Relaxed structures: TiRh3

The outermost plane of Rh on both faces of a (111) film of TiRh3 was replaced by Co, Zn or Ir. The film has 24 atoms in its cell. They relaxed, at the in-plane lattice that an earlier step gave it.

A (111) film of TiRh3, about 13 Å thick, relaxed in PBEsol:
24
Lattice="5.3735 0 0 -2.6867 4.6536 0 0 0 23.9685" pbc="T T F"
Rh 0 1.57 6.543
Rh -1.327 3.868 6.543
Rh 1.327 3.868 6.543
Ti 2.687 1.551 6.658
Rh 1.349 0.779 8.691
Rh 4.025 0.779 8.691
Ti 0 3.102 8.651
Rh 2.687 3.096 8.691
Ti 0 0 10.946
Rh -1.341 2.328 10.879
Rh 1.341 2.328 10.879
Rh 0 4.651 10.879
Ti 2.687 1.551 13.023
Rh 0 1.553 13.09
Rh -1.341 3.877 13.09
Rh 1.341 3.877 13.09
Rh 1.338 0.773 15.277
Rh 4.035 0.773 15.277
Ti 0 3.102 15.318
Rh 2.687 3.108 15.277
Ti 0 0 17.31
Rh -1.327 2.336 17.426
Rh 1.327 2.336 17.426
Rh 0 4.634 17.426

A (111) film of TiRh3, about 13 Å thick, relaxed in r2SCAN:
24
Lattice="5.3735 0 0 -2.6867 4.6536 0 0 0 23.9685" pbc="T T F"
Rh 0 1.57 6.491
Rh -1.327 3.869 6.491
Rh 1.327 3.869 6.491
Ti 2.687 1.551 6.63
Ti 0 3.102 8.618
Rh 1.346 0.777 8.664
Rh 4.027 0.777 8.664
Rh 2.687 3.099 8.664
Ti 0 0 10.945
Rh -1.341 2.328 10.868
Rh 1.341 2.328 10.868
Rh 0 4.651 10.868
Ti 2.687 1.551 13.023
Rh 0 1.554 13.101
Rh -1.341 3.877 13.101
Rh 1.341 3.877 13.101
Rh 1.34 0.774 15.305
Rh 4.033 0.774 15.305
Rh 2.687 3.106 15.305
Ti 0 3.102 15.35
Ti 0 0 17.339
Rh -1.327 2.336 17.478
Rh 1.327 2.336 17.478
Rh 0 4.635 17.478

A (111) film of TiRh3, about 13 Å thick, with Co for the outermost Rh, spin-polarized, relaxed in PBEsol:
24
Lattice="5.3735 0 0 -2.6867 4.6536 0 0 0 23.8841" pbc="T T F"
Co 0 1.611 6.621
Ti 2.687 1.551 6.637
Co -1.291 3.848 6.621
Co 1.291 3.848 6.621
Rh 1.338 0.772 8.621
Rh 4.036 0.772 8.621
Rh 2.687 3.109 8.621
Ti 0 3.102 8.656
Rh 2.687 0.003 10.844
Rh 1.346 2.326 10.844
Rh 4.028 2.326 10.844
Ti 0 0 10.889
Rh 0 1.549 13.04
Ti 2.687 1.551 12.995
Rh -1.346 3.879 13.04
Rh 1.346 3.879 13.04
Ti 0 3.102 15.229
Rh 1.349 0.779 15.263
Rh 4.024 0.779 15.263
Rh 2.687 3.096 15.263
Ti 0 0 17.247
Co -1.291 2.357 17.263
Co 1.291 2.357 17.263
Co 0 4.593 17.263

A (111) film of TiRh3, about 13 Å thick, with Co for the outermost Rh, spin-polarized, relaxed in r2SCAN (doubtful):
24
Lattice="5.3735 0 0 -2.6867 4.6536 0 0 0 23.8841" pbc="T T F"
Co 0 1.578 6.541
Co -1.32 3.864 6.541
Co 1.32 3.864 6.541
Ti 2.687 1.551 6.581
Rh 1.333 0.77 8.59
Rh 4.041 0.77 8.59
Ti 0 3.102 8.636
Rh 2.687 3.114 8.59
Rh 2.687 0.004 10.838
Rh 1.347 2.325 10.838
Rh 4.026 2.325 10.838
Ti 0 0 10.876
Rh 0 1.547 13.046
Ti 2.687 1.551 13.008
Rh -1.347 3.88 13.046
Rh 1.347 3.88 13.046
Ti 0 3.102 15.248
Rh 1.354 0.782 15.294
Rh 4.02 0.782 15.294
Rh 2.687 3.09 15.294
Ti 0 0 17.303
Co -1.32 2.34 17.343
Co 1.32 2.34 17.343
Co 0 4.626 17.343

A (111) film of TiRh3, about 13 Å thick, with Zn for the outermost Rh, relaxed in PBEsol:
24
Lattice="5.3735 0 0 -2.6867 4.6536 0 0 0 23.8841" pbc="T T F"
Zn 0 1.509 6.382
Zn -1.38 3.899 6.382
Zn 1.38 3.899 6.382
Ti 2.687 1.551 6.738
Rh 1.325 0.765 8.585
Rh 4.049 0.765 8.585
Rh 2.687 3.124 8.585
Ti 0 3.102 8.783
Rh 2.687 0.004 10.833
Rh 1.347 2.325 10.833
Rh 4.027 2.325 10.833
Ti 0 0 10.904
Ti 2.687 1.551 12.98
Rh 0 1.547 13.051
Rh -1.347 3.88 13.051
Rh 1.347 3.88 13.051
Ti 0 3.102 15.101
Rh 1.362 0.786 15.299
Rh 4.012 0.786 15.299
Rh 2.687 3.081 15.299
Ti 0 0 17.146
Zn 2.687 0.042 17.502
Zn 1.38 2.306 17.502
Zn 3.994 2.306 17.502

A (111) film of TiRh3, about 13 Å thick, with Zn for the outermost Rh, relaxed in r2SCAN:
24
Lattice="5.3735 0 0 -2.6867 4.6536 0 0 0 23.8841" pbc="T T F"
Zn 0 1.509 6.318
Zn -1.38 3.899 6.318
Zn 1.38 3.899 6.318
Ti 2.687 1.551 6.71
Rh 1.321 0.763 8.55
Rh 4.052 0.763 8.55
Rh 2.687 3.128 8.55
Ti 0 3.102 8.758
Rh 2.687 0.005 10.821
Rh 1.347 2.324 10.821
Rh 4.026 2.324 10.821
Ti 0 0 10.906
Ti 2.687 1.551 12.978
Rh 0 1.546 13.063
Rh -1.348 3.88 13.063
Rh 1.347 3.88 13.063
Ti 0 3.102 15.126
Rh 1.365 0.788 15.334
Rh 4.008 0.788 15.334
Rh 2.687 3.077 15.334
Ti 0 0 17.174
Zn 2.687 0.042 17.566
Zn 1.38 2.306 17.566
Zn 3.993 2.306 17.566

A (111) film of TiRh3, about 13 Å thick, with Ir for the outermost Rh, relaxed in PBEsol:
24
Lattice="5.3735 0 0 -2.6867 4.6536 0 0 0 23.8841" pbc="T T F"
Ir 0 1.577 6.503
Ti 2.687 1.551 6.537
Ir -1.321 3.865 6.503
Ir 1.321 3.865 6.503
Rh 1.354 0.782 8.646
Rh 4.019 0.782 8.646
Ti 0 3.102 8.618
Rh 2.687 3.09 8.646
Rh 2.687 0.001 10.838
Rh 1.344 2.326 10.838
Rh 4.029 2.326 10.838
Ti 0 0 10.886
Rh 0 1.55 13.046
Ti 2.687 1.551 12.998
Rh -1.344 3.878 13.046
Rh 1.344 3.878 13.046
Rh 1.332 0.769 15.238
Rh 4.041 0.769 15.238
Rh 2.687 3.115 15.238
Ti 0 3.102 15.266
Ti 0 0 17.347
Ir -1.321 2.339 17.381
Ir 1.321 2.339 17.381
Ir 0 4.628 17.381

A (111) film of TiRh3, about 13 Å thick, with Ir for the outermost Rh, relaxed in r2SCAN:
24
Lattice="5.3735 0 0 -2.6867 4.6536 0 0 0 23.8841" pbc="T T F"
Ir 0 1.577 6.457
Ti 2.687 1.551 6.5
Ir -1.321 3.865 6.457
Ir 1.321 3.865 6.457
Rh 1.353 0.781 8.62
Rh 4.021 0.781 8.62
Ti 0 3.102 8.581
Rh 2.687 3.092 8.62
Rh 2.687 0 10.828
Rh -1.344 2.327 10.828
Rh 1.344 2.327 10.828
Ti 0 0 10.883
Ti 2.687 1.551 13.001
Rh 0 1.551 13.056
Rh -1.344 3.878 13.056
Rh 1.344 3.878 13.056
Rh 1.334 0.77 15.264
Rh 4.039 0.77 15.264
Ti 0 3.102 15.303
Rh 2.687 3.113 15.264
Ti 0 0 17.384
Ir -1.321 2.339 17.427
Ir 1.321 2.339 17.427
Ir 0 4.628 17.427
